Relaxed structures: Mg3V2O8

In Mg3V2O8, one V atom in 4 was replaced by Ru or Ir. All runs used one cell of 26 atoms, in which the atoms and the lattice relaxed.

Ru substituting for V in Mg3V2O8 (Cmce), 1 in 4, spin-polarized, relaxed in HSE06:
26
Lattice="-6.0479 0 0 -3.024 5.7423 0.0357 0 -0.0517 -8.3436" pbc="T T T"
O -7.416 4.351 -8.292
O -4.68 4.351 -8.292
Mg -3.024 5.679 -8.282
V -6.048 4.31 -7.318
O -6.048 2.839 -6.465
Mg -4.528 1.515 -6.279
Mg -1.52 1.515 -6.279
O -6.048 5.701 -6.209
O -3.024 5.7 -6.248
O -3.024 2.863 -6.028
V -3.024 4.305 -5.13
O -4.619 1.278 -4.236
O -1.428 1.278 -4.236
Mg -6.048 5.67 -4.159
O -7.706 4.334 -4.145
O -4.39 4.334 -4.145
Ru -6.048 1.454 -3.167
O -6.048 2.914 -2.162
O -3.024 -0.003 -2.124
Mg -7.582 4.232 -2.033
Mg -4.514 4.232 -2.033
O -3.024 5.677 -1.977
O -3.024 2.849 -1.843
V -3.024 1.38 -0.994
O -4.392 1.342 -0.016
O -1.656 1.342 -0.016

Ru substituting for V in Mg3V2O8 (Cmce), 1 in 4, spin-polarized, relaxed in PBEsol:
26
Lattice="-6.0586 0 0 -3.0293 5.7468 0.0255 0 -0.0369 -8.3385" pbc="T T T"
O -7.443 4.363 -8.298
O -4.674 4.363 -8.298
Mg -3.029 5.7 -8.29
V -6.059 4.333 -7.318
O -6.059 2.859 -6.445
O -6.059 -0.005 -6.275
Mg -4.536 1.536 -6.28
Mg -1.523 1.536 -6.28
O -3.029 -0.01 -6.236
O -3.029 2.879 -6.048
V -3.029 4.332 -5.144
O -4.594 1.323 -4.219
O -1.464 1.323 -4.219
O -7.71 4.363 -4.151
O -4.407 4.363 -4.151
Mg -6.059 5.679 -4.162
Ru -6.059 1.422 -3.169
O -6.059 2.911 -2.163
O -6.059 5.721 -2.096
Mg -7.591 4.21 -2.044
Mg -4.526 4.21 -2.044
O -3.029 5.654 -1.988
O -3.029 2.84 -1.868
V -3.029 1.369 -0.998
O -4.413 1.341 -0.015
O -1.645 1.341 -0.015

Ru substituting for V in Mg3V2O8 (Cmce), 1 in 4, spin-polarized, relaxed in r2SCAN:
26
Lattice="-6.0389 0 0 -3.0194 5.7468 0.043 0 -0.0623 -8.3403" pbc="T T T"
O -7.421 4.341 -8.287
O -4.657 4.341 -8.287
Mg -3.019 5.679 -8.276
V -6.039 4.304 -7.307
O -6.039 2.83 -6.437
O -6.039 -0.041 -6.28
Mg -4.521 1.507 -6.279
Mg -1.518 1.507 -6.279
O -3.019 -0.039 -6.242
O -3.019 2.854 -6.039
V -3.019 4.299 -5.122
O -4.598 1.269 -4.236
O -1.441 1.269 -4.236
Mg -6.039 5.656 -4.152
O -7.677 4.319 -4.13
O -4.401 4.319 -4.13
Ru -6.039 1.474 -3.165
O -3.019 -0.015 -2.125
O -6.039 2.919 -2.118
Mg -7.572 4.237 -2.026
Mg -4.506 4.237 -2.026
O -3.019 5.674 -1.975
O -3.019 2.853 -1.863
V -3.019 1.38 -0.998
O -4.4 1.348 -0.011
O -1.639 1.348 -0.011

Ir substituting for V in Mg3V2O8 (Cmce), 1 in 4, relaxed in HSE06:
26
Lattice="-6.0955 0 0 -3.0478 5.7169 -0.0668 0 0.0972 -8.3413" pbc="T T T"
O -4.423 1.406 -8.355
O -1.672 1.406 -8.355
O -7.465 4.448 -8.37
O -4.726 4.448 -8.37
Mg -3.048 5.779 -8.369
V -6.096 4.413 -7.398
O -6.096 2.963 -6.504
O -6.096 0.137 -6.274
Mg -4.559 1.649 -6.283
Mg -1.536 1.649 -6.283
O -3.048 0.092 -6.228
O -3.048 2.988 -6.104
V -3.048 4.452 -5.252
Mg -3.048 0.103 -4.169
O -4.567 1.561 -4.189
O -1.529 1.561 -4.189
O -7.809 4.561 -4.24
O -4.383 4.561 -4.24
Ir -6.096 1.191 -3.259
O -6.096 2.866 -2.398
O -6.096 5.692 -2.184
Mg -7.608 4.083 -2.142
Mg -4.583 4.083 -2.142
O -3.048 5.579 -2.024
O -3.048 2.804 -1.851
V -3.048 1.349 -0.984

Ir substituting for V in Mg3V2O8 (Cmce), 1 in 4, relaxed in PBEsol:
26
Lattice="-6.0996 0 0 -3.0498 5.7082 -0.0807 0 0.1172 -8.3495" pbc="T T T"
O -4.442 1.423 -8.359
O -1.658 1.423 -8.359
O -7.483 4.452 -8.399
O -4.716 4.452 -8.399
Mg -3.05 5.787 -8.392
V -6.1 4.429 -7.418
O -6.1 2.981 -6.496
O -6.1 0.172 -6.288
Mg -4.563 1.667 -6.287
Mg -1.536 1.667 -6.287
O -3.05 0.125 -6.231
O -3.05 3.003 -6.129
V -3.05 4.479 -5.272
Mg -3.05 0.123 -4.168
O -4.558 1.598 -4.184
O -1.541 1.598 -4.184
O -7.802 4.579 -4.248
O -4.397 4.579 -4.248
Ir -6.1 1.163 -3.27
O -6.1 2.856 -2.423
Mg -7.614 4.065 -2.165
Mg -4.586 4.065 -2.165
O -6.1 5.662 -2.201
O -3.05 5.548 -2.039
O -3.05 2.79 -1.872
V -3.05 1.335 -0.984

Ir substituting for V in Mg3V2O8 (Cmce), 1 in 4, relaxed in r2SCAN:
26
Lattice="-6.0839 0 0 -3.0419 5.725 -0.064 0 0.0932 -8.3383" pbc="T T T"
O -7.467 4.445 -8.372
O -4.701 4.445 -8.372
Mg -3.042 5.782 -8.361
O -4.433 1.408 -8.349
O -1.651 1.408 -8.349
V -6.084 4.416 -7.392
O -6.084 2.964 -6.478
O -6.084 0.142 -6.27
Mg -4.551 1.649 -6.28
Mg -1.532 1.649 -6.28
O -3.042 0.1 -6.227
O -3.042 2.987 -6.119
V -3.042 4.453 -5.247
Mg -3.042 0.096 -4.168
O -4.543 1.565 -4.193
O -1.541 1.565 -4.193
O -7.776 4.554 -4.229
O -4.392 4.554 -4.229
Ir -6.084 1.201 -3.248
O -6.084 2.876 -2.38
O -6.084 5.689 -2.181
Mg -7.597 4.098 -2.14
Mg -4.57 4.098 -2.14
O -3.042 5.57 -2.019
O -3.042 2.806 -1.872
V -3.042 1.351 -0.986
